Crystal record: Co2PtCu4 (R-3m)

This crystal was built from Co2NiCu4 (R-3m; itself made from Cu by substitution) by replacing Ni by Ir, then replacing Ir by Pt.

Method
The geometry is from PBE (VASP, 500 eV cutoff) under symmetry constraints. Values from the machine-learned potential SevenNet-0 follow a separate relaxation.

Computing times, on virtual CPUs of a shared server
Method | k-points | One run
PBE (VASP) | 16×16×16 | 5.3 min on 16 CPUs
SevenNet-0 | n/a | under 1 s on 1 CPU
One run is the wall time to compute the 7-atom cell from scratch, at fixed geometry with those k-points, plus any analysis of its bands, orbitals and charges, which differs between methods.

The density of states is a broadened average over interpolated bands, and can be 20% or more from the value at the Fermi level itself. The spins were started parallel, and another order may lie lower.

Structure
The crystal is trigonal (R-3m). Its primitive cell in JSON:
{"lattice_angstrom": [[1.3074, 2.2645, 0.0], [-1.3074, 2.2645, 0.0], [0.0, -1.5097, 14.6791]], "species": ["Co", "Co", "Pt", "Cu", "Cu", "Cu", "Cu"], "fractional": [[0.6452, 0.6452, 0.9356], [0.3548, 0.3548, 0.0644], [0.5, 0.5, 0.5], [0.9313, 0.9313, 0.7938], [0.2179, 0.2179, 0.6536], [0.7821, 0.7821, 0.3464], [0.0687, 0.0687, 0.2062]]}

Properties
Property | Method and value
Formation energy (eV/atom) | PBE gives 0.024, SevenNet-0 gives 0.015
Spin moment per atom (μB) | PBE gives 0.46
Volume per atom (Å³) | PBE gives 12.42, SevenNet-0 gives 12.28
Bulk modulus (GPa) | SevenNet-0 gives 167
Density of states at E_F (states/eV per atom) | PBE gives 0.53

It has no band gap in PBE.

Stability
At 0 K, SevenNet-0 finds no imaginary vibration at the zone centre. In PBE it is unstable against its elements.